Ca2WMoO8 (C2)

The starting structure is that of HgWO4 (C2/c), with half of the W replaced by Mo and Hg replaced by Ca in one ordered arrangement.

Method
The geometry is from PBE (VASP, 520 eV cutoff) under symmetry constraints. Single-point runs followed with the hybrid PBE0@PBE (GPAW). Values from the machine-learned potential PET-MAD-S 1.6+D3(BJ) follow a separate relaxation.

Computing times, on virtual CPUs of a shared server
Method | k-points | One run
PBE (VASP) | 5×5×6 | not given
r2SCAN (VASP) | 5×5×6 | not given
PBE0@PBE (GPAW) | 3×3×4 | 8.8 min on 4 CPUs
PET-MAD-S 1.6+D3(BJ) | n/a | under 1 s on 1 CPU
One run is the wall time to compute the 12-atom cell from scratch, at fixed geometry with those k-points, plus any analysis of its bands, orbitals and charges, which differs between methods.

Spin-orbit coupling is left out of the properties listed below, though the crystal holds W.

Structure
The crystal is monoclinic (C2). Its primitive cell in POSCAR format:
Ca2WMoO8
1.0
3.2811 3.744 -4.5605
-3.2811 3.744 -4.5605
0 1.9777 4.5605
O Ca Mo W
8 2 1 1
Direct
0.7614 0.4725 0.7697
0.5275 0.2386 0.2303
0.2044 0.5724 0.7304
0.4276 0.7956 0.2696
0.1755 0.038 0.8178
0.962 0.8245 0.1822
0.796 0.0076 0.6951
0.9924 0.204 0.3049
0.5768 0.8897 0.798
0.1103 0.4232 0.202
0.1503 0.8497 0
0.8158 0.1842 0.5

Ca has 6 O at 2.29 to 2.47 Å; Mo has 6 O at 1.76 to 2.20 Å; W has 6 O at 1.81 to 2.24 Å.

Stability
At 0 K, PET-MAD-S 1.6+D3(BJ) finds no imaginary vibration in a supercell of 24 atoms.

Properties
Property | Method and value
Band gap (eV) | PBE gives 3.24, PBE0@PBE gives 5.80
Formation energy (eV/atom) | PBE gives −2.570
Volume per atom (Å³) | PBE gives 14.27, PET-MAD-S 1.6+D3(BJ) gives 13.44
Bulk modulus (GPa) | PET-MAD-S 1.6+D3(BJ) gives 78

In PBE the gap is nearly direct; the valence edge is mainly O p; the conduction edge is mainly Mo d and O p.

Experiment
A sample of this composition has been made, with a cell that fits I41/a (Murai et al., 2023).